Relaxed structures: MnNiF4

One point defect at a time was put into MnNiF4: F vacancy (next to 2 Mn and 1 Ni); Ni vacancy; F interstitial. The perfect cell has 24 atoms. Its lattice was held, and the atoms relaxed.

MnNiF4 (Cmmm), spin-polarized, relaxed in PBEsol (GPAW):
{"group": "Cmmm", "cell": {"a": 6.697, "b": 6.748, "c": 3.157}, "sites": [["F", "4g", 0.1921, 0.5, 0], ["F", "4j", 0, 0.2037, 0.5], ["Mn", "2a", 0, 0, 0], ["Ni", "2c", 0, 0.5, 0.5]]}

A neutral F vacancy (next to 2 Mn and 1 Ni) in MnNiF4 (Cmmm), 24-atom cell, spin-polarized, relaxed in PBEsol (GPAW):
{"group": "Imm2", "cell": {"a": 6.697, "b": 12.628, "c": 6.748}, "sites": [["F", "2a", 0, 0, 0.2023], ["F", "2a", 0, 0, 0.7927], ["F", "2b", 0, 0.5, 0.8441], ["F", "4d", 0, 0.2449, 0.2056], ["F", "4d", 0, 0.2562, 0.8002], ["F", "8e", 0.1895, 0.3773, 0.4774], ["F", "8e", 0.1925, 0.1259, 0.5129], ["Mn", "4d", 0, 0.1241, 0.9927], ["Mn", "4d", 0, 0.3736, 0.0207], ["Ni", "2a", 0, 0, 0.4986], ["Ni", "2b", 0, 0.5, 0.454], ["Ni", "4d", 0, 0.2517, 0.503]]}

A neutral Ni vacancy in MnNiF4 (Cmmm), 24-atom cell, spin-polarized, relaxed in PBEsol (GPAW):
23
Lattice="0 6.6967 0 -6.7484 0 0 3.3742 -3.3483 6.3138" pbc="T T T"
Mn -0.015 0.002 0.05
F -5.558 0.002 1.586
F -1.22 0.002 1.586
F -4.726 3.351 1.594
F -2.052 3.351 1.594
Ni -0.015 3.351 1.594
Mn -0.015 0.003 3.136
F -0.015 2.09 3.194
Mn -3.389 3.351 3.209
F -0.015 4.612 3.194
F -3.389 -1.453 3.341
F -3.389 1.458 3.341
F -1.349 0.002 4.646
F 1.319 0.002 4.646
Ni -3.389 0.002 4.693
Ni -0.015 3.351 4.812
F -2.058 3.351 4.861
F 2.027 3.351 4.861
F -0.015 -1.888 6.163
F -0.015 1.893 6.163
F 3.359 -1.258 6.31
Mn -0.015 0.003 6.291
F 3.359 1.263 6.31

A neutral F interstitial in MnNiF4 (Cmmm), 24-atom cell, spin-polarized, relaxed in PBEsol (GPAW):
25
Lattice="0 6.6967 0 -6.7484 0 0 3.3742 -3.3483 6.3138" pbc="T T T"
F -6.74 4.685 0.007
F -3.376 5.351 0.043
Mn -6.491 0.109 0.12
Mn -3.531 3.097 0.111
F -4.813 1.265 0.689
Ni -3.293 0.116 1.457
F -2.06 3.351 1.598
Ni -0.031 3.366 1.578
F -1.308 -0.098 1.682
F -4.765 3.547 1.731
F -5.575 -0.51 1.976
F -3.31 1.335 3.101
F -0.029 1.973 3.104
F -3.342 -1.212 3.18
Mn -3.309 3.427 3.207
Mn -0.11 -0.116 3.261
F -0.121 4.498 3.269
F -1.404 -0.02 4.74
Ni -3.481 0.096 4.708
F 1.227 0.07 4.726
Ni 0.141 3.196 4.745
F 2.171 3.181 4.714
F -1.918 3.275 4.727
F 0.69 -2.153 6.139
F 3.162 -1.176 6.251
